Relaxed structures: ZnO

The crystal structure of ZnO was changed from P42/mnm to zinc blende, wurtzite, rocksalt or P63/mmc. The composition was held, and the atoms and the lattice relaxed within each structure's symmetry.

ZnO (P42/mnm), relaxed in rev-vdW-DF2 (VASP):
{"group": "P4_2/mnm", "cell": {"a": 5.566, "c": 3.277}, "sites": [["O", "4f", 0.1819, 0.8181, 0.5], ["Zn", "4g", 0.1824, 0.1824, 0.5]]}

ZnO (P42/mnm), relaxed in PBEsol+D3(BJ) (GPAW):
{"group": "P4_2/mnm", "cell": {"a": 5.47, "c": 3.24}, "sites": [["O", "4f", 0.1827, 0.8173, 0.5], ["Zn", "4g", 0.1825, 0.1825, 0.5]]}

ZnO (P42/mnm), relaxed in r2SCAN+rVV10 (VASP):
{"group": "P4_2/mnm", "cell": {"a": 5.501, "c": 3.256}, "sites": [["O", "4f", 0.1833, 0.8167, 0.5], ["Zn", "4g", 0.1816, 0.1816, 0.5]]}

ZnO (P42/mnm), relaxed in PBEsol+D3 (SIESTA):
{"group": "P4_2/mnm", "cell": {"a": 5.45, "c": 3.267}, "sites": [["O", "4f", 0.1827, 0.8173, 0.5], ["Zn", "4g", 0.1841, 0.1841, 0.5]]}

ZnO (F-43m), relaxed in rev-vdW-DF2 (VASP):
{"group": "F-43m", "cell": {"a": 4.594}, "sites": [["O", "4d", 0.25, 0.25, 0.75], ["Zn", "4a", 0, 0, 0]]}

ZnO (P63mc), relaxed in rev-vdW-DF2 (VASP):
{"group": "P6_3mc", "cell": {"a": 3.261, "c": 5.273}, "sites": [["O", "2b", "1/3", "2/3", 0.3794], ["Zn", "2b", "1/3", "2/3", 0.0009]]}

ZnO (Fm-3m), relaxed in r2SCAN+rVV10 (VASP):
{"group": "Fm-3m", "cell": {"a": 4.266}, "sites": [["O", "4b", 0, 0, 0.5], ["Zn", "4a", 0, 0, 0]]}

ZnO (Fm-3m), relaxed in PBEsol+D3 (SIESTA):
{"group": "Fm-3m", "cell": {"a": 4.232}, "sites": [["O", "4b", 0, 0, 0.5], ["Zn", "4a", 0, 0, 0]]}

ZnO (P63/mmc), unstable to distortion according to a learned potential, relaxed in rev-vdW-DF2 (VASP) (doubtful):
{"group": "P6_3/mmc", "cell": {"a": 3.274, "c": 6.229}, "sites": [["O", "2c", "1/3", "2/3", 0.25], ["Zn", "2b", 0, 0, 0.25]]}

ZnO (P63/mmc), unstable to distortion according to a learned potential, relaxed in PBEsol+D3(BJ) (GPAW):
{"group": "P6_3/mmc", "cell": {"a": 3.232, "c": 5.785}, "sites": [["O", "2c", "1/3", "2/3", 0.25], ["Zn", "2b", 0, 0, 0.25]]}

ZnO (P63/mmc), unstable to distortion according to a learned potential, relaxed in PBEsol+D3 (SIESTA) (doubtful: it relaxed to a cell whose proportions differ from the given one's by over 8%):
{"group": "P6_3/mmc", "cell": {"a": 3.245, "c": 5.55}, "sites": [["O", "2c", "1/3", "2/3", 0.25], ["Zn", "2b", 0, 0, 0.25]]}
